Relaxed structures from a DFT study of Y on B's site in BP (F-43m)

They can include metastable forms and reference structures, such as a clean host or a free molecule. Learned potentials proposed many of the starting structures, and made any amorphous part.

A periodic cell (B26P27Y, charge +2), relaxed in DD-RSH-CAM:
54
Lattice="-6.8043 0 6.8043 0 6.8043 6.8043 -6.8043 6.8043 0" pbc="T T T"
Y -6.806 6.812 0.832
P -3.401 3.405 3.324
P -5.701 5.704 3.337
P -7.905 7.91 3.339
B -2.256 2.263 4.442
B -4.546 4.546 4.442
B -6.803 6.807 4.514
P -5.679 3.449 5.593
P -7.933 5.675 5.639
P -3.452 5.684 5.589
P -10.155 7.93 5.59
P -5.673 7.939 5.639
P -7.928 10.164 5.593
B -4.471 2.329 6.599
B -2.331 4.481 6.598
B -6.792 4.551 6.777
B -9.059 6.815 6.776
B -4.547 6.799 6.776
B -6.814 9.062 6.777
P -7.931 3.417 7.884
P -10.193 5.678 7.884
P -5.677 5.682 7.913
P -7.929 7.931 7.913
P -3.412 7.935 7.885
P -5.675 10.196 7.883
P -10.206 10.209 8.055
P -11.944 8.473 8.199
P -8.466 11.945 8.198
B -9.062 4.547 9.036
B -4.544 9.067 9.036
B -6.771 2.347 9.062
B -4.582 4.586 9.114
B -11.27 6.836 9.06
B -6.803 6.807 9.059
B -2.336 6.777 9.062
B -9.025 9.028 9.113
B -6.835 11.268 9.06
P -7.938 5.672 10.174
P -10.166 7.927 10.249
P -5.668 7.941 10.174
P -10.245 12.491 10.25
P -7.921 10.165 10.251
P -12.489 10.253 10.252
B -6.82 4.562 11.336
B -9.055 6.788 11.327
B -4.552 6.825 11.329
B -11.334 9.082 11.345
B -6.786 9.052 11.334
B -9.076 11.336 11.345
P -7.963 7.957 12.406
P -12.448 12.462 12.409
P -10.205 10.209 12.478
B -9.068 9.071 13.57
B -11.342 11.346 13.57

A periodic cell (B26P27Y, charge +1, net moment 1 μB), relaxed in DD-RSH-CAM:
54
Lattice="-6.8043 0 6.8043 0 6.8043 6.8043 -6.8043 6.8043 0" pbc="T T T"
Y -6.812 6.811 0.824
P -3.4 3.405 3.346
P -5.686 5.69 3.366
P -7.919 7.926 3.369
B -2.264 2.273 4.482
B -4.536 4.539 4.481
B -6.802 6.808 4.527
P -5.685 3.426 5.607
P -7.938 5.672 5.645
P -3.424 5.689 5.605
P -10.181 7.927 5.606
P -5.666 7.944 5.645
P -7.919 10.19 5.608
B -4.493 2.313 6.641
B -2.308 4.499 6.64
B -6.794 4.545 6.781
B -9.065 6.815 6.781
B -4.539 6.8 6.781
B -6.81 9.07 6.781
P -7.932 3.413 7.894
P -10.198 5.677 7.895
P -5.671 5.678 7.913
P -7.933 7.937 7.913
P -3.407 7.938 7.895
P -10.204 10.211 7.938
P -5.671 10.202 7.894
P -11.942 8.475 8.28
P -8.464 11.946 8.278
B -9.064 4.545 9.046
B -4.54 9.069 9.046
B -6.796 2.34 9.091
B -4.556 4.562 9.077
B -11.277 6.811 9.088
B -6.802 6.808 9.055
B -2.329 6.804 9.09
B -9.048 9.054 9.076
B -6.807 11.277 9.089
P -7.934 5.675 10.179
P -10.163 7.932 10.229
P -5.67 7.94 10.179
P -7.925 10.166 10.231
P -12.483 10.255 10.232
P -10.245 12.487 10.231
B -6.803 4.556 11.331
B -9.06 6.804 11.323
B -4.546 6.81 11.326
B -11.333 9.082 11.339
B -6.801 9.06 11.329
B -9.074 11.338 11.338
P -7.965 7.961 12.402
P -12.445 12.46 12.409
P -10.203 10.21 12.47
B -9.07 9.075 13.572
B -11.337 11.343 13.572

A periodic cell (B26P27Y), relaxed in DD-RSH-CAM:
54
Lattice="-6.8043 0 6.8043 0 6.8043 6.8043 -6.8043 6.8043 0" pbc="T T T"
Y -6.813 6.81 0.809
P -3.401 3.405 3.349
P -5.675 5.678 3.373
P -7.931 7.936 3.376
B -2.271 2.277 4.496
B -4.531 4.533 4.495
B -6.803 6.807 4.523
P -5.691 3.407 5.603
P -7.943 5.667 5.638
P -3.405 5.692 5.602
P -10.202 7.922 5.603
P -5.663 7.947 5.638
P -7.915 10.208 5.604
B -4.51 2.3 6.652
B -2.292 4.511 6.652
B -6.796 4.54 6.773
B -9.071 6.814 6.773
B -4.534 6.8 6.773
B -6.81 9.074 6.773
P -10.205 10.21 7.846
P -7.936 3.408 7.888
P -10.203 5.673 7.89
P -5.669 5.673 7.903
P -7.937 7.94 7.902
P -3.403 7.94 7.89
P -5.67 10.206 7.888
P -11.932 8.485 8.338
P -8.478 11.933 8.338
B -9.065 4.544 9.041
B -4.541 4.544 9.039
B -6.803 6.807 9.041
B -9.066 9.069 9.038
B -4.541 9.07 9.041
B -6.817 2.335 9.097
B -11.281 6.79 9.093
B -2.326 6.823 9.096
B -6.787 11.28 9.095
P -7.932 5.676 10.173
P -10.164 7.932 10.201
P -5.673 7.937 10.173
P -7.928 10.166 10.201
P -12.482 10.253 10.203
P -10.247 12.484 10.203
B -6.789 4.549 11.317
B -9.064 6.819 11.312
B -4.543 6.794 11.314
B -11.335 9.079 11.321
B -6.816 9.066 11.315
B -9.074 11.337 11.322
P -7.964 7.961 12.395
P -12.447 12.458 12.401
P -10.205 10.208 12.451
B -9.075 9.079 13.559
B -11.334 11.338 13.56

A periodic cell (B26P27Y, charge -2), relaxed in DD-RSH-CAM:
54
Lattice="-6.8043 0 6.8043 0 6.8043 6.8043 -6.8043 6.8043 0" pbc="T T T"
Y -6.145 6.161 0.154
B -2.336 0.064 2.334
B -0.063 2.344 2.335
P -3.423 3.423 3.383
P -5.713 5.714 3.365
P -7.977 7.981 3.407
B -4.486 0.076 4.538
B -9.055 4.536 4.525
B -0.077 4.493 4.547
B -4.569 4.57 4.511
B -6.833 6.835 4.532
B -4.537 9.059 4.526
B -2.304 2.304 4.572
P -5.695 3.425 5.645
P -3.425 5.694 5.648
P -7.953 5.692 5.654
P -10.229 7.971 5.692
P -5.691 7.955 5.653
P -7.971 10.231 5.694
B -4.531 2.349 6.813
B -2.347 4.529 6.814
B -6.821 4.561 6.804
B -9.079 6.833 6.809
B -4.559 6.824 6.804
B -6.834 9.078 6.809
P -7.957 3.413 7.92
P -10.207 5.69 7.884
P -5.686 5.687 7.934
P -7.947 7.95 7.933
P -3.409 7.959 7.92
P -10.24 10.239 7.922
P -5.692 10.208 7.882
P -12.388 8.223 8.108
P -8.209 12.389 8.098
B -9.095 4.552 9.063
B -4.562 4.562 9.09
B -11.339 6.848 9.077
B -6.815 6.815 9.092
B -9.088 9.088 9.062
B -4.551 9.097 9.059
B -6.848 11.34 9.076
P -7.951 5.674 10.202
P -10.201 7.924 10.187
P -5.673 7.953 10.199
P -12.533 10.22 10.22
P -7.922 10.2 10.185
P -10.211 12.53 10.213
B -9.076 6.824 11.332
B -6.825 9.073 11.333
P -11.925 11.929 11.862
P -7.873 7.868 12.442
P -10.117 10.121 12.446
B -9.003 9.007 13.59
B -11.204 11.206 13.574

A periodic cell (B26P27Y, charge -1, net moment 1 μB), relaxed in DD-RSH-CAM:
54
Lattice="-6.8043 0 6.8043 0 6.8043 6.8043 -6.8043 6.8043 0" pbc="T T T"
Y -6.192 6.192 0.231
B -2.331 0.065 2.326
B -0.062 2.339 2.325
P -3.422 3.423 3.383
P -5.708 5.71 3.374
P -7.966 7.971 3.4
B -4.497 0.07 4.523
B -9.059 4.541 4.528
B -0.068 4.503 4.527
B -4.565 4.565 4.513
B -6.83 6.832 4.531
B -4.54 9.062 4.528
B -2.296 2.299 4.552
P -5.695 3.426 5.643
P -3.425 5.694 5.643
P -7.949 5.686 5.653
P -10.222 7.972 5.68
P -5.684 7.95 5.652
P -7.969 10.226 5.682
B -4.52 2.353 6.794
B -2.349 4.521 6.795
B -6.817 4.558 6.802
B -9.078 6.828 6.799
B -4.555 6.819 6.802
B -6.828 9.076 6.798
P -7.954 3.412 7.915
P -10.203 5.687 7.895
P -5.683 5.686 7.931
P -7.95 7.95 7.931
P -3.409 7.956 7.916
P -10.236 10.237 7.917
P -5.688 10.201 7.894
P -12.344 8.255 8.119
P -8.242 12.346 8.117
B -9.088 4.548 9.063
B -4.56 4.562 9.084
B -11.333 6.847 9.081
B -6.814 6.815 9.081
B -9.088 9.089 9.063
B -4.547 9.09 9.062
B -6.846 11.332 9.082
P -7.955 5.68 10.198
P -10.197 7.93 10.196
P -5.679 7.955 10.197
P -12.526 10.218 10.213
P -7.928 10.196 10.196
P -10.21 12.527 10.21
B -9.073 6.826 11.338
B -6.826 9.07 11.339
P -11.955 11.959 11.886
P -10.127 10.13 12.45
P -7.877 7.872 12.454
B -9.011 9.015 13.589
B -11.223 11.222 13.574
